Relaxed structures: PbFe2SnO6

Films of PbFe2SnO6 were cut with (010) or (110) faces. Each has the bulk's composition, and bare surfaces. Indices refer to the conventional cell of the ordered crystal (Pmn21). The in-plane lattice was held at the bulk's, and all atoms relaxed.

The (010) surface of PbFe2SnO6 (Pmn21), 11.0 Å film, spin-polarized, not the ground state, relaxed in PBEsol:
40
Lattice="5.3152 0 0 0 7.5925 0 0 0 23.5045" pbc="T T F"
O 1.746 2.335 6.931
O 1.746 5.257 6.931
Pb 2.76 0 7.027
O 0.426 0 7.496
O 4.737 3.796 7.514
Fe 0.133 1.895 7.73
Fe 0.133 5.697 7.73
Sn 2.759 3.796 7.859
O 3.829 1.409 8.726
O 3.829 6.183 8.726
O 1.022 1.792 9.447
O 1.022 5.8 9.447
O 2.773 3.796 9.9
Sn 5.182 0 10.026
Fe 2.598 1.778 10.391
Fe 2.598 5.815 10.391
Pb 0.013 3.796 10.508
O 2.021 0 10.71
O 4.255 1.431 11.356
O 4.255 6.162 11.356
O 1.597 2.366 12.148
O 1.597 5.227 12.148
O 4.679 3.796 12.795
Pb 2.67 0 12.997
Fe 5.256 2.018 13.114
Fe 5.256 5.574 13.114
Sn 2.524 3.796 13.479
O 0.115 0 13.605
O 3.679 2.004 14.057
O 3.679 5.588 14.057
O 1.172 2.387 14.779
O 1.172 5.205 14.779
Sn 0.101 0 15.645
Fe 2.79 1.901 15.774
Fe 2.79 5.691 15.774
O 2.08 0 15.99
O 3.084 3.796 16.009
Pb 0.103 3.796 16.477
O 4.404 1.461 16.574
O 4.404 6.131 16.574

The (110) surface of PbFe2SnO6 (Pmn21), 8.9 Å film, spin-polarized, not the ground state, relaxed in PBEsol:
40
Lattice="9.3886 0 0 0 5.3152 0 0 0 21.6484" pbc="T T F"
Pb 6.205 4.975 5.883
O 1.937 0.717 6.226
O 4.149 3.991 6.468
O 5.008 1.209 7.031
Fe 0.502 0.42 7.174
O 8.022 0.507 7.191
O 6.546 3.366 7.482
Sn 3.293 0.133 7.633
Fe 4.739 2.806 7.831
O 0.456 2.024 8.191
O 1.444 4.528 8.312
Sn 7.796 2.156 8.389
O 3.377 1.954 8.748
O 4.485 4.298 9.035
Fe 1.279 3.053 9.537
O 6.536 1.52 9.915
O 8.531 3.186 10.038
Fe 5.509 5.284 10.237
Pb 9.127 0.104 10.646
O 1.597 1.608 10.743
O 1.829 4.266 10.905
Pb 3.687 2.761 11.003
Fe 7.305 2.626 11.411
O 4.283 0.528 11.61
O 6.278 4.177 11.734
Fe 2.146 0.395 12.111
O 8.329 1.64 12.613
O 0.048 4.612 12.901
O 1.982 1.871 13.337
Sn 5.018 4.814 13.26
O 2.97 4.682 13.458
Fe 8.075 0.148 13.818
Sn 0.133 2.791 14.016
O 6.268 0.708 14.166
Fe 2.923 3.077 14.474
O 4.792 3.164 14.457
O 7.806 3.867 14.617
O 8.665 1.333 15.18
O 1.489 3.374 15.422
Pb 6.609 2.317 15.766
